Zn4Si3GeO12 (R3)

Zn4Si3GeO12 was derived from ZnGeO3 (R3c) by replacing 75% of the Ge by Si in an ordered pattern.

Method
The geometry is from HSE06 (our DFT code, 420 eV cutoff) under symmetry constraints. Values from r2SCAN (our DFT code) follow a separate relaxation.

Computing times, on virtual CPUs of a shared AMD EPYC server
Method | k-points | One run
HSE06 (our DFT code) | 5×5×5 | 76 s on 4 CPUs
r2SCAN (our DFT code) | 5×5×5 | 88 s on 1 CPU
SCAN+rVV10 (VASP) | 5×5×5 | not given
LC-ωPBE (VASP) | 3×3×3 | not given
One run is the wall time to compute the 20-atom cell from scratch, at fixed geometry with those k-points, plus any analysis of its bands, orbitals and charges, which differs between methods.

Structure
{"space_group": "R3 (No. 146, hexagonal axes)", "abc_angstrom": [4.882, 4.882, 25.09], "angles": [90, 90, 120], "sites": [["O", "9b", 0.3294, 0.2651, 0.1828], ["O", "9b", 0.0033, 0.6078, 0.019], ["O", "9b", 0.4016, 0.0161, 0.2653], ["O", "9b", 0.0686, 0.3381, 0.101], ["Zn", "3a", 0, 0, 0.0045], ["Zn", "3a", 0, 0, 0.504], ["Zn", "3a", 0, 0, 0.2521], ["Zn", "3a", 0, 0, 0.7555], ["Si", "3a", 0, 0, 0.3905], ["Si", "3a", 0, 0, 0.8876], ["Si", "3a", 0, 0, 0.1386], ["Ge", "3a", 0, 0, 0.6389]]}

Stability
At 0 K, PBEsol in our DFT code finds no imaginary vibration at the zone centre. Its HSE06 energy of mixing from ZnGeO3 and ZnSiO3 in the R3c structure is +6 meV/atom.

Properties
Band gap (eV): HSE06 gives 5.22, r2SCAN gives 3.95
Formation energy (eV/atom): HSE06 gives −1.993, r2SCAN gives −2.115
Volume per atom (Å³): HSE06 gives 8.63, r2SCAN gives 8.65

In HSE06 the gap is direct in this ordered cell. LC-ωPBE typically makes a semiconductor's gap 4.5 eV too wide. The hybrid LC-ωPBE in the program VASP disagrees on the band gap, giving 11.06 eV.